PbSi2Ge3 (Pmn21)

PbSi2Ge3 was built from SnSi2Ge3 (Pmn21; itself made from Ge by substitution) by replacing Sn by Pb.

Structure relaxed by r2SCAN in the program VASP. Relaxed separately: PBE (VASP) and the machine-learned potential PET-OMAD-S.

Computing times, on virtual CPUs of a shared server
Method | k-points | One run
r2SCAN (VASP) | 7×3×5 | not given
r2SCAN (GPAW) | 7×3×5 | 2.2 min on 8 CPUs
PBE (VASP) | 7×3×5 | not given
SCAN (VASP) | 7×3×5 | not given
PET-OMAD-S | n/a | under 1 s on 1 CPU
One run is the wall time to compute the 12-atom cell from scratch, at fixed geometry with those k-points, plus any analysis of its bands, orbitals and charges, which differs between methods.

The density of states is a broadened average over interpolated bands, and can be 20% or more from the value at the Fermi level itself. Spin-orbit coupling is left out of the properties listed below, though the crystal holds Pb.

Orthorhombic, Pmn21 (No. 31), with a = 4.091 Å, b = 12.250 Å, c = 5.811 Å
Si 2a (0, 0.5812, 0.996), 2a (0, 0.7455, 0.789)
Ge 2a (0, 0.4318, 0.726), 2a (0, 0.9147, 0.998), 2a (0, 0.0728, 0.736)
Pb 2a (0, 0.2536, 0.006)

Property | r2SCAN | PBE | PET-OMAD-S
Band gap (eV) | 0.11 | 0.00 | n/a
Formation energy (eV/atom) | 0.144 | 0.157 | 0.152
Volume per atom (Å³) | 24.27 | 25.21 | 24.21
Bulk modulus (GPa) | n/a | n/a | 60
Density of states within 0.4 eV of E_F (states/eV per atom) | n/a | 0.08 | n/a

The r2SCAN gap is so narrow that the bands may be crossed or inverted.

At 0 K, PET-OMAD-S finds no imaginary vibration in a supercell of 48 atoms. In r2SCAN it is unstable against its elements.